Relaxed structures: SiO2

Biaxial strain was applied to SiO2 in the (0001) plane. Positive strain is tensile. The atoms and the rest of the lattice relaxed, so that the only stress is the imposed one.

SiO2 (P6222), -1% biaxial strain in the (0001) plane, relaxed in PBEsol (VASP):
{"group": "P6_222", "cell": {"a": 5.035, "c": 5.633}, "sites": [["O", "6j", 0.207, 0.4141, 0.5], ["Si", "3c", 0, 0.5, "2/3"]]}

SiO2 (P6222), -2% biaxial strain in the (0001) plane, relaxed in PBEsol (VASP):
{"group": "P6_222", "cell": {"a": 4.984, "c": 5.697}, "sites": [["O", "6j", 0.2059, 0.4119, 0.5], ["Si", "3c", 0, 0.5, "2/3"]]}

SiO2 (P6222), -3% biaxial strain in the (0001) plane, relaxed in PBEsol (VASP):
{"group": "P6_222", "cell": {"a": 4.934, "c": 5.76}, "sites": [["O", "6j", 0.2047, 0.4094, 0.5], ["Si", "3c", 0, 0.5, "2/3"]]}

SiO2 (P6222), -3% biaxial strain in the (0001) plane, other dimensions held, relaxed in PBEsol (VASP):
{"group": "P6_222", "cell": {"a": 4.934, "c": 5.566}, "sites": [["O", "6j", 0.2021, 0.4041, 0.5], ["Si", "3c", 0, 0.5, "2/3"]]}
